Relaxed structures: LaNiCu2

Films of LaNiCu2 with (11-20) faces were cut to different thicknesses. Each has the bulk's composition, and bare surfaces. The in-plane lattice was held at the bulk's, and all atoms relaxed.

LaNiCu2 (R3m), relaxed in r2SCAN+rVV10:
{"group": "R3m", "cell": {"a": 4.131, "c": 14.346}, "sites": [["Cu", "3a", 0, 0, 0.5062], ["Cu", "3a", 0, 0, 0.8031], ["La", "3a", 0, 0, 0.0001], ["Ni", "3a", 0, 0, 0.1981]]}

The (11-20) surface of LaNiCu2 (R3m), 4.1 Å film, relaxed in r2SCAN:
8
Lattice="6.7895 -0.0327 0 -1.6917 5.1003 0 0 0 15.0611" pbc="T T F"
La 2.303 2.402 6.413
Cu 4.577 0.554 6.464
Cu 5.819 2.825 6.468
Ni 0.815 4.415 6.643
Ni 5.056 1.849 8.418
Cu 3.27 0.291 8.593
Cu 0.336 3.12 8.597
La 4.852 4.935 8.648

The (11-20) surface of LaNiCu2 (R3m), 4.1 Å film, relaxed in PBEsol:
8
Lattice="6.7118 -0.0002 0 -1.6483 5.0338 0 0 0 15.0611" pbc="T T F"
Cu -0.818 2.642 6.438
Cu 4.535 0.489 6.484
La 2.411 2.446 6.583
Ni 0.568 4.566 6.719
Ni 4.748 2.049 8.342
La 4.942 4.963 8.478
Cu 3.363 0.125 8.623
Cu 0.355 3.006 8.577

The (11-20) surface of LaNiCu2 (R3m), 4.1 Å film, relaxed in r2SCAN+rVV10:
8
Lattice="6.754 -0.0284 0 -1.6798 5.0726 0 0 0 15.0611" pbc="T T F"
La 2.296 2.375 6.421
Cu 4.572 0.537 6.47
Cu 5.79 2.817 6.461
Ni 0.792 4.422 6.653
Ni 5.009 1.871 8.408
Cu 3.253 0.295 8.601
Cu 0.355 3.087 8.591
La 4.833 4.897 8.64

The (11-20) surface of LaNiCu2 (R3m), 6.2 Å film, relaxed in r2SCAN:
12
Lattice="6.7895 -0.0327 0 -1.6917 5.1003 0 0 0 17.1222" pbc="T T F"
La 2.443 2.54 6.327
Cu 4.501 0.599 6.602
Cu 5.894 2.6 6.56
Ni 0.791 4.339 6.571
Cu 3.077 0.343 8.561
Ni 4.68 2.144 8.561
Cu 0.456 2.968 8.561
La 5.068 4.976 8.561
Cu 4.501 0.599 10.521
Cu 5.894 2.6 10.562
Ni 0.791 4.339 10.551
La 2.443 2.54 10.795

The (11-20) surface of LaNiCu2 (R3m), 6.2 Å film, relaxed in PBEsol:
12
Lattice="6.7118 -0.0002 0 -1.6483 5.0338 0 0 0 17.1222" pbc="T T F"
La 2.444 2.514 6.451
Cu 5.813 2.617 6.548
Cu 4.501 0.578 6.562
Ni 0.708 4.379 6.567
Cu 3.24 0.148 8.561
Ni 4.602 2.152 8.561
Cu 0.411 2.949 8.561
La 5.037 5.002 8.561
Cu 4.501 0.578 10.56
Cu 5.813 2.617 10.574
Ni 0.708 4.379 10.555
La 2.444 2.514 10.671

The (11-20) surface of LaNiCu2 (R3m), 6.2 Å film, relaxed in r2SCAN+rVV10:
12
Lattice="6.754 -0.0284 0 -1.6798 5.0726 0 0 0 17.1222" pbc="T T F"
La 2.432 2.521 6.333
Cu 4.491 0.587 6.601
Cu 5.863 2.591 6.562
Ni 0.77 4.335 6.575
Cu 3.082 0.328 8.561
Ni 4.654 2.14 8.561
Cu 0.459 2.956 8.561
La 5.042 4.961 8.561
Cu 4.491 0.587 10.522
Ni 0.77 4.335 10.547
Cu 5.863 2.591 10.561
La 2.432 2.521 10.789

The (11-20) surface of LaNiCu2 (R3m), 8.2 Å film, relaxed in r2SCAN:
16
Lattice="6.7895 -0.0327 0 -1.6917 5.1003 0 0 0 19.1834" pbc="T T F"
La 2.467 2.546 6.351
Cu 5.917 2.575 6.54
Cu 4.501 0.587 6.558
Ni 0.779 4.339 6.578
Ni 4.699 2.087 8.53
La 5.06 5.047 8.481
Cu 3.252 0.145 8.601
Cu 0.352 3.067 8.603
Cu 4.593 0.5 10.581
Cu 5.801 2.679 10.583
La 2.511 2.513 10.702
Ni 0.459 4.653 10.653
Cu 3.368 0.041 12.643
Ni 5.02 1.772 12.605
Cu 0.26 3.153 12.626
La 6.708 -0.021 12.833

The (11-20) surface of LaNiCu2 (R3m), 8.2 Å film, relaxed in PBEsol:
16
Lattice="6.7118 -0.0002 0 -1.6483 5.0338 0 0 0 19.1834" pbc="T T F"
La 2.464 2.527 6.447
Cu 5.852 2.58 6.541
Cu 4.482 0.565 6.559
Ni 0.712 4.369 6.593
Ni 4.646 2.088 8.535
La 5.033 5.026 8.491
Cu 3.258 0.113 8.603
Cu 0.369 3.017 8.597
Cu 4.549 0.5 10.586
Cu 5.79 2.63 10.58
Ni 0.466 4.605 10.648
La 2.502 2.51 10.693
Cu 3.321 0.063 12.643
Ni 4.892 1.852 12.591
Cu 0.302 3.082 12.624
La 6.644 0.01 12.736

The (11-20) surface of LaNiCu2 (R3m), 8.2 Å film, relaxed in r2SCAN+rVV10:
16
Lattice="6.754 -0.0284 0 -1.6798 5.0726 0 0 0 19.1834" pbc="T T F"
La 2.455 2.528 6.363
Cu 5.881 2.572 6.543
Cu 4.489 0.576 6.563
Ni 0.751 4.345 6.588
Ni 4.675 2.079 8.533
La 5.039 5.025 8.487
Cu 3.251 0.132 8.604
Cu 0.358 3.044 8.6
Cu 4.575 0.494 10.583
Cu 5.788 2.654 10.579
Ni 0.458 4.629 10.65
La 2.502 2.503 10.697
Cu 3.344 0.05 12.641
Ni 4.968 1.794 12.596
Cu 0.272 3.126 12.621
La 6.671 -0.022 12.82
